K2Ti7Mn2O19 (C2/m)

The starting structure is that of Na2Ti9O19 (C2/m), with the Ti on one of its sites replaced by Mn, and Na replaced by K.

Method
VASP relaxed the atoms and the lattice in PBE+U, with PBE PAW potentials (O, K_sv, Ti_pv, Mn_pv), a 520 eV cutoff, Gaussian smearing of 0.05 eV, U = 3.9 eV on Mn d and 6×6×2 k-points along the computed cell's own vectors. r2SCAN was run once at that geometry, with no U, from the same starting spins. The spins are collinear and spin–orbit coupling is left out, so no moment has an orbital part. An atom's moment is the part within a sphere round it, so the atoms' moments needn't add up to the cell's. In a test, such moments on V to Ni lay typically 0.2 to 0.4 μB from measured ordered moments. In a test, a search of spin orders like the one below ended with antiparallel spins for three in four known antiferromagnets, and with parallel ones for seven in eight ferromagnets.

Computing times, on virtual CPUs of a shared Intel Xeon server
Method | k-points | Work | Runs | Total CPU time
PBE+U (VASP) | 6×6×2 | 1 cell of 30 atoms, relaxed | 5 | 6.6 h
r2SCAN (VASP) | 6×6×2 | 1 cell of 30 atoms, fixed geometry | 1 | 4 h
A total includes any relaxation, mostly from another method's geometry, and further runs for band edges, spin states, other properties or references, whose cells and meshes can differ.

The PBE+U formation energy is against the pure elements, each relaxed by the same method but with no U on Mn. It includes the fitted corrections of Wang et al. (2021) that the Materials Project uses: −0.687 eV for each O and −1.668 eV for each Mn. In a test on known compounds, such values lay typically 0.05 eV per atom from measured enthalpies, and over 0.18 in one case of ten. It doesn't show whether the crystal is stable against other compounds.

Structure
The crystal is monoclinic (C2/m). Its 30-atom cell in POSCAR format:
K2Ti7Mn2O19
1.0
6.2587 -1.9194 0.0579
6.2587 1.9194 0.0579
-3.9483 0 15.1954
O K Ti Mn
19 2 7 2
Direct
0.7532 0.7532 0.7291
0.8639 0.8639 0.0024
0.9227 0.9227 0.2509
0.6461 0.6461 0.8778
0.0773 0.0773 0.7491
0.1361 0.1361 0.9976
0.3539 0.3539 0.1222
0.0734 0.0734 0.3996
0.6274 0.6274 0.2919
0.2468 0.2468 0.2709
0.8533 0.8533 0.4075
0.7324 0.7324 0.1381
0.2676 0.2676 0.8619
0.3726 0.3726 0.7081
0.5 0.5 0.5
0.0485 0.0485 0.1495
0.9515 0.9515 0.8505
0.9266 0.9266 0.6004
0.1467 0.1467 0.5925
0.6774 0.6774 0.4656
0.3226 0.3226 0.5344
0.8132 0.8132 0.8898
0.1868 0.1868 0.1102
0.0833 0.0833 0.2845
0.2114 0.2114 0.7076
0 0 0.5
0.7886 0.7886 0.2924
0.9167 0.9167 0.7155
0.8887 0.8887 0.1252
0.1113 0.1113 0.8748

Spin moments in μB, in the same order of atoms:
PBE+U: 0.00 −0.02 −0.05 0.08 0.05 0.02 −0.08 0.00 0.00 0.00 0.00 −0.06 0.06 0.00 0.00 −0.04 0.04 0.00 0.00 0.00 0.00 0.00 0.00 0.01 −0.01 0.00 0.01 −0.01 3.14 −3.14
r2SCAN: 0.00 0.01 −0.02 0.01 0.02 −0.01 −0.01 0.00 0.00 0.00 0.00 −0.03 0.03 0.00 0.00 0.00 0.00 0.00 0.00 0.00 0.00 0.00 0.00 0.01 −0.01 0.00 0.01 −0.01 2.89 −2.89

Results
Net spin moment of the 30-atom cell: PBE+U gives 0.00 μB, r2SCAN gives 0.00 μB
Formation energy: PBE+U gives −2.929 eV/atom
Volume: PBE+U gives 12.20 Å³ per atom

In PBE+U the state given has antiparallel spins that cancel, and a gap at the computed k-points. Its spins started with sizes of 5 μB on Mn. The crystal was first relaxed from a start with parallel spins, and one other pattern of signs was then tried at that geometry. That lay 2 meV per atom of Mn below the first state, so it was relaxed in its turn and is the one given. The first had parallel spins, with a net moment of 6.00 μB for this cell. So small a difference leaves the true order open. The relaxation kept the symmetry of the atoms and their starting spins. Any distortions of under 0.02 Å were then averaged out.